Monoclinic Ag8Ga2Sb from first principles

Ag8Ga2Sb was built from Au8Ga2Sb (C2/m) by replacing Au by Ag.

VASP relaxed the cell in PBEsol, with PBE PAW potentials (Ga_d, Ag, Sb), a 450 eV cutoff, Gaussian smearing of 0.1 eV. A copy was also relaxed with the hybrid HSE06 (our DFT code), the machine-learned potential MACE-MPA-0 and r2SCAN (our DFT code).

Computing times, on virtual CPUs of a shared AMD EPYC server
Method | k-points | One run
PBEsol (VASP) | 9×5×9 | not given
r2SCAN (our DFT code) | 9×5×9 | 52 s on 2 CPUs
HSE06 (our DFT code) | 9×5×9 | 4 min on 16 CPUs
MACE-MPA-0 | n/a | under 1 s on 1 CPU
One run is the wall time to compute the 11-atom cell from scratch, at fixed geometry with those k-points, plus any analysis of its bands, orbitals and charges, which differs between methods.

HSE06 tends to make a metal's bands too wide and its moments too large, so a GGA is often nearer to measurement. The density of states is a broadened average over interpolated bands, and can be 20% or more from the value at the Fermi level itself. A review of the runs doubts the density of states from PBEsol (VASP), r2SCAN (our DFT code) and HSE06 (our DFT code), as the k-mesh, or the interpolation on it, may be too coarse.

Property | PBEsol | HSE06 | MACE-MPA-0 | r2SCAN
Formation energy (eV/atom) | −0.009 | 0.000 | −0.006 | 0.041
Volume per atom (Å³) | 17.20 | 18.11 | 18.48 | 17.83
Bulk modulus (GPa) | n/a | n/a | 69 | 91
Density of states within 0.4 eV of E_F (states/eV per atom) | 0.30 | 0.26 | n/a | 0.29
Shear modulus (GPa) | n/a | n/a | 16 | 23
Debye temperature from elasticity (K) | n/a | n/a | 166 | 200

It has no band gap in PBEsol. It has none in HSE06 either. TM in the program VASP has no result, as its relaxation didn't settle in 14 steps.

At 0 K, r2SCAN finds no imaginary vibration at the zone centre.

The crystal is monoclinic, C2/m (No. 12), with a = 14.709 Å, b = 4.086 Å, c = 6.570 Å, β = 106.5°. Its sites are Ga 4i (0.2771, 0, 0.353); Sb 2a (0, 0, 0); Ag 4i (0.0959, 0, 0.463), 4i (0.8166, 0, 0.085), 4i (0.6464, 0, 0.207), 4i (0.4529, 0, 0.277).